Relaxed structures: Hf3ZrN4

In Hf3ZrN4, every Zr atom was replaced by Ti, V or Mo. Each began in the structure of Hf3ZrN4, and the atoms and the lattice relaxed within its symmetry.

Hf3TiN4 (Imm2), relaxed in r2SCAN (VASP):
{"group": "Imm2", "cell": {"a": 3.093, "b": 10.702, "c": 5.35}, "sites": [["Hf", "2b", 0, 0.5, 0.6686], ["Hf", "4d", 0, 0.2513, 0.3332], ["N", "4d", 0, 0.1237, 0.9972], ["N", "4d", 0, 0.3768, 0.0032], ["Ti", "2a", 0, 0, 0.6643]]}

Hf3TiN4 (Imm2), relaxed in LDA (Quantum ESPRESSO):
{"group": "Imm2", "cell": {"a": 3.058, "b": 10.564, "c": 5.287}, "sites": [["Hf", "2b", 0, 0.5, 0.6678], ["Hf", "4d", 0, 0.2506, 0.3333], ["N", "4d", 0, 0.1234, 0.9953], ["N", "4d", 0, 0.3778, 0.0048], ["Ti", "2a", 0, 0, 0.6653]]}

Hf3VN4 (Imm2), relaxed in LDA (Quantum ESPRESSO):
{"group": "Imm2", "cell": {"a": 3.019, "b": 10.621, "c": 5.213}, "sites": [["Hf", "2b", 0, 0.5, 0.6672], ["Hf", "4d", 0, 0.2501, 0.3336], ["N", "4d", 0, 0.1225, 0.9909], ["N", "4d", 0, 0.38, 0.0095], ["V", "2a", 0, 0, 0.6648]]}

Hf3MoN4 (Imm2), relaxed in LDA (Quantum ESPRESSO):
{"group": "Imm2", "cell": {"a": 3.016, "b": 10.894, "c": 5.214}, "sites": [["Hf", "2b", 0, 0.5, 0.3335], ["Hf", "4d", 0, 0.2499, 0.6659], ["Mo", "2a", 0, 0, 0.335], ["N", "4d", 0, 0.1231, 0.0071], ["N", "4d", 0, 0.3785, 0.9928]]}

Hf3MoN4 (Imm2), held on the lattice of Hf3ZrN4, relaxed in r2SCAN (VASP):
{"group": "Imm2", "cell": {"a": 3.147, "b": 10.86, "c": 5.453}, "sites": [["Hf", "2b", 0, 0.5, 0.6688], ["Hf", "4d", 0, 0.2521, 0.3331], ["Mo", "2a", 0, 0, 0.6631], ["N", "4d", 0, 0.1232, 0.9965], ["N", "4d", 0, 0.3764, 0.0044]]}

Hf3MoN4 (Imm2), held on the lattice of Hf3ZrN4, relaxed in LDA (Quantum ESPRESSO):
{"group": "Imm2", "cell": {"a": 3.112, "b": 10.727, "c": 5.39}, "sites": [["Hf", "2b", 0, 0.5, 0.6674], ["Hf", "4d", 0, 0.2509, 0.3333], ["Mo", "2a", 0, 0, 0.6651], ["N", "4d", 0, 0.1231, 0.9936], ["N", "4d", 0, 0.3776, 0.0068]]}
